Relaxed structures: NbWMo4

Films of NbWMo4 were cut with (010) or (100) faces. Each has the bulk's composition, and bare surfaces. Indices refer to the conventional cell of the ordered crystal (Cmm2). The in-plane lattice was held at the bulk's, and all atoms relaxed.

The (010) surface of NbWMo4 (Cmm2), 11.2 Å film, relaxed in r2SCAN:
30
Lattice="3.1715 0 0 0 13.4864 0 0 0 21.9313" pbc="T T F"
Nb 0 2.245 6.394
Mo 1.586 4.573 6.553
W 0 6.762 6.573
Mo 1.586 8.979 6.6
Mo 0 11.223 6.593
Mo 1.586 13.42 6.575
Nb 1.586 2.25 8.689
Mo 0 4.536 8.698
W 1.586 6.752 8.725
Mo 0 8.992 8.719
Mo 1.586 11.23 8.714
Mo 0 13.446 8.698
Nb 0 2.244 10.966
Mo 1.586 4.557 10.966
W 0 6.76 10.966
Mo 1.586 8.997 10.966
Mo 0 11.226 10.966
Mo 1.586 13.416 10.966
Nb 1.586 2.25 13.242
Mo 0 4.536 13.234
W 1.586 6.752 13.207
Mo 0 8.992 13.212
Mo 1.586 11.23 13.217
Mo 0 13.446 13.234
Mo 1.586 8.979 15.332
Mo 0 11.223 15.338
Mo 1.586 4.573 15.378
W 0 6.762 15.359
Mo 1.586 13.42 15.356
Nb 0 2.245 15.537

The (010) surface of NbWMo4 (Cmm2), 11.2 Å film, relaxed in PBEsol:
30
Lattice="3.1513 0 0 0 13.3976 0 0 0 21.9313" pbc="T T F"
Nb 0 2.229 6.434
Mo 1.576 4.535 6.584
W 0 6.719 6.594
Mo 1.576 8.925 6.625
Mo 0 11.148 6.622
Mo 1.576 13.335 6.606
Nb 1.576 2.234 8.706
Mo 0 4.5 8.715
W 1.576 6.708 8.737
Mo 0 8.936 8.737
Mo 1.576 11.156 8.732
Mo 0 13.36 8.717
Nb 0 2.229 10.966
Mo 1.576 4.522 10.966
W 0 6.715 10.966
Mo 1.576 8.94 10.966
Mo 0 11.152 10.966
Mo 1.576 13.331 10.966
Nb 1.576 2.234 13.225
Mo 0 4.5 13.217
W 1.576 6.708 13.195
Mo 0 8.936 13.195
Mo 1.576 11.156 13.199
Mo 0 13.36 13.214
Mo 1.576 4.535 15.347
W 0 6.719 15.338
Mo 1.576 8.925 15.306
Mo 0 11.148 15.31
Mo 1.576 13.335 15.325
Nb 0 2.229 15.497

The (100) surface of NbWMo4 (Cmm2), 9.5 Å film, relaxed in r2SCAN:
36
Lattice="13.4864 0 0 0 4.4963 0 0 0 20.8783" pbc="T T F"
Nb 2.16 0 6.49
W 7.061 0 6.605
Mo 11.48 0 6.627
Mo 4.622 2.248 6.635
Mo 8.689 2.248 6.591
Mo 13.103 2.248 6.585
Mo 4.552 0 7.957
Nb 2.279 2.248 8
Mo 9.028 0 8.09
Mo 13.475 0 8.062
W 6.714 2.248 8.094
Mo 11.202 2.248 8.082
Nb 2.275 0 9.586
Mo 13.439 2.248 9.645
W 6.76 0 9.656
Mo 11.233 0 9.662
Mo 4.538 2.248 9.697
Mo 8.997 2.248 9.657
Mo 4.538 0 11.181
Mo 8.997 0 11.221
Mo 13.439 0 11.233
W 6.76 2.248 11.222
Mo 11.233 2.248 11.217
Nb 2.275 2.248 11.292
W 6.714 0 12.785
Mo 11.202 0 12.796
Mo 9.028 2.248 12.788
Mo 13.475 2.248 12.816
Nb 2.279 0 12.878
Mo 4.552 2.248 12.921
Mo 4.622 0 14.243
Mo 8.689 0 14.287
Mo 13.103 0 14.293
W 7.061 2.248 14.273
Mo 11.48 2.248 14.251
Nb 2.16 2.248 14.389

The (100) surface of NbWMo4 (Cmm2), 9.5 Å film, relaxed in PBEsol:
36
Lattice="13.3976 0 0 0 4.4657 0 0 0 20.8783" pbc="T T F"
Nb 2.157 0 6.514
W 6.999 0 6.623
Mo 11.396 0 6.65
Mo 8.651 2.233 6.618
Mo 13.038 2.233 6.613
Mo 4.578 2.233 6.66
Mo 4.517 0 7.982
Nb 2.256 2.233 8.02
Mo 8.977 0 8.103
Mo 13.389 0 8.083
W 6.672 2.233 8.107
Mo 11.121 2.233 8.097
Nb 2.256 0 9.59
Mo 13.354 2.233 9.642
W 6.712 0 9.654
Mo 11.163 0 9.659
Mo 4.5 2.233 9.692
Mo 8.938 2.233 9.66
Mo 4.5 0 11.187
Mo 8.938 0 11.218
Mo 13.354 0 11.237
W 6.712 2.233 11.224
Mo 11.163 2.233 11.219
Nb 2.256 2.233 11.288
W 6.672 0 12.771
Mo 11.121 0 12.782
Mo 8.977 2.233 12.775
Mo 13.389 2.233 12.796
Nb 2.256 0 12.859
Mo 4.517 2.233 12.896
Mo 4.578 0 14.218
Mo 11.396 2.233 14.228
Mo 8.651 0 14.261
Mo 13.038 0 14.265
W 6.999 2.233 14.255
Nb 2.157 2.233 14.364
